Relaxed structures: InNbO4

In InNbO4, one Nb atom in 4 was replaced by Ge or Mo. All runs used one cell of 24 atoms, in which the atoms and the lattice relaxed.

Ge substituting for Nb in InNbO4 (P2/c), 1 in 4, spin-polarized, relaxed in r2SCAN:
24
Lattice="-4.6992 0 -5.1295 4.9245 0 -5.1516 4.8118 -5.7537 -0.011" pbc="T T T"
Nb 2.571 -3.874 -9.038
In 0.197 -1.073 -8.996
O 3.837 -5.043 -8.284
O 3.632 -2.299 -8.004
O 1.514 -3.449 -7.434
O 1.302 -0.66 -7.2
In 4.907 -4.718 -6.464
Nb 2.547 -1.84 -6.431
O -1.099 -0.736 -5.683
O 3.792 -0.66 -5.662
O -1.256 -3.413 -5.512
O 3.58 -3.449 -5.429
O 1.461 -2.299 -4.858
O 6.333 -2.254 -4.869
O 6.041 -5.085 -4.665
O 1.256 -5.043 -4.578
In 0.085 -1.063 -3.855
Nb 2.522 -3.874 -3.825
O 3.751 -5.085 -3.068
O 3.459 -2.254 -2.864
O 1.426 -3.413 -2.199
O 1.268 -0.736 -2.028
In 4.886 -4.718 -1.269
Ge 2.434 -2.008 -1.291

Ge substituting for Nb in InNbO4 (P2/c), 1 in 4, spin-polarized, relaxed in PBEsol:
24
Lattice="-4.7011 0 -5.121 4.9182 0 -5.1354 4.8096 -5.7582 -0.0072" pbc="T T T"
Nb 2.576 -3.88 -9.011
In 0.19 -1.07 -8.974
O 3.836 -5.05 -8.257
O 3.619 -2.315 -7.985
O 1.506 -3.442 -7.415
O 1.299 -0.664 -7.179
In 4.898 -4.732 -6.432
Nb 2.541 -1.854 -6.414
O -1.094 -0.726 -5.647
O 3.782 -0.664 -5.649
O -1.263 -3.418 -5.499
O 3.575 -3.442 -5.413
O 1.462 -2.315 -4.842
O 6.332 -2.254 -4.842
O 1.245 -5.05 -4.571
O 6.04 -5.084 -4.641
Nb 2.505 -3.88 -3.816
In 0.081 -1.071 -3.846
O 3.742 -5.084 -3.065
O 3.45 -2.254 -2.865
O 1.425 -3.418 -2.193
O 1.256 -0.726 -2.045
In 4.884 -4.732 -1.275
Ge 2.432 -1.974 -1.286

Ge substituting for Nb in InNbO4 (P2/c), 1 in 4, spin-polarized, relaxed in r2SCAN+D3(BJ)-ATM:
24
Lattice="-4.6913 0 -5.1203 4.9174 0 -5.1434 4.8044 -5.7401 -0.0116" pbc="T T T"
Nb 2.569 -3.867 -9.024
In 0.198 -1.074 -8.981
O 3.831 -5.037 -8.27
O 3.631 -2.297 -7.99
O 1.509 -3.437 -7.424
O 1.301 -0.655 -7.189
In 4.899 -4.705 -6.454
Nb 2.544 -1.834 -6.421
O -1.099 -0.73 -5.672
O 3.786 -0.655 -5.652
O -1.251 -3.402 -5.502
O 3.578 -3.437 -5.417
O 1.456 -2.297 -4.851
O 6.323 -2.249 -4.864
O 6.032 -5.077 -4.659
O 1.256 -5.037 -4.571
Nb 2.519 -3.867 -3.817
In 0.085 -1.063 -3.849
O 3.747 -5.077 -3.062
O 3.455 -2.249 -2.857
O 1.421 -3.402 -2.196
O 1.269 -0.73 -2.026
In 4.88 -4.705 -1.267
Ge 2.43 -2 -1.289

Mo substituting for Nb in InNbO4 (P2/c), 1 in 4, spin-polarized, relaxed in r2SCAN:
24
Lattice="-4.7574 0 -5.1208 4.9676 0 -5.1265 4.8625 -5.7975 -0.0028" pbc="T T T"
Nb 2.627 -3.942 -8.974
In 0.184 -1.064 -8.966
O 3.863 -5.118 -8.202
O 3.63 -2.307 -8.004
O 1.535 -3.478 -7.387
O 1.313 -0.681 -7.188
In 4.984 -4.736 -6.403
Nb 2.563 -1.857 -6.406
O -1.056 -0.686 -5.658
O 3.812 -0.681 -5.624
O -1.256 -3.473 -5.423
O 3.59 -3.478 -5.425
O 6.334 -2.313 -4.87
O 1.495 -2.307 -4.808
O 1.263 -5.118 -4.609
O 6.124 -5.116 -4.622
Nb 2.498 -3.942 -3.838
In 0.079 -1.067 -3.843
O 3.758 -5.116 -3.069
O 3.548 -2.313 -2.821
O 1.414 -3.473 -2.263
O 1.214 -0.686 -2.027
In 4.899 -4.736 -1.288
Mo 2.458 -1.882 -1.282

Mo substituting for Nb in InNbO4 (P2/c), 1 in 4, spin-polarized, relaxed in PBEsol:
24
Lattice="-4.7417 0 -5.1262 4.9627 0 -5.1425 4.8522 -5.7859 -0.0082" pbc="T T T"
Nb 2.615 -3.914 -8.994
In 0.193 -1.047 -8.985
O 3.861 -5.093 -8.228
O 3.63 -2.305 -8.023
O 1.538 -3.477 -7.397
O 1.317 -0.68 -7.19
In 4.986 -4.73 -6.43
Nb 2.564 -1.864 -6.422
O -1.057 -0.717 -5.674
O 3.812 -0.68 -5.655
O -1.271 -3.465 -5.454
O 3.59 -3.477 -5.447
O 6.34 -2.297 -4.859
O 1.498 -2.305 -4.821
O 1.268 -5.093 -4.616
O 6.106 -5.102 -4.632
Nb 2.513 -3.914 -3.85
In 0.083 -1.063 -3.851
O 3.764 -5.102 -3.086
O 3.53 -2.297 -2.859
O 1.436 -3.465 -2.248
O 1.222 -0.717 -2.028
In 4.884 -4.73 -1.288
Mo 2.454 -1.896 -1.288

Mo substituting for Nb in InNbO4 (P2/c), 1 in 4, spin-polarized, relaxed in r2SCAN+D3(BJ)-ATM:
24
Lattice="-4.7512 0 -5.1115 4.9606 0 -5.1167 4.8559 -5.7835 -0.0026" pbc="T T T"
Nb 2.623 -3.935 -8.957
In 0.183 -1.064 -8.95
O 3.856 -5.111 -8.185
O 3.627 -2.304 -7.987
O 1.53 -3.466 -7.375
O 1.312 -0.674 -7.176
In 4.977 -4.722 -6.391
Nb 2.559 -1.849 -6.394
O -1.056 -0.68 -5.646
O 3.806 -0.674 -5.612
O -1.252 -3.461 -5.411
O 3.588 -3.466 -5.413
O 6.322 -2.311 -4.862
O 1.491 -2.304 -4.801
O 1.262 -5.111 -4.603
O 6.117 -5.108 -4.615
Nb 2.495 -3.935 -3.831
In 0.079 -1.067 -3.836
O 3.752 -5.108 -3.061
O 3.547 -2.311 -2.814
O 1.409 -3.461 -2.26
O 1.213 -0.68 -2.025
In 4.892 -4.722 -1.285
Mo 2.454 -1.875 -1.28
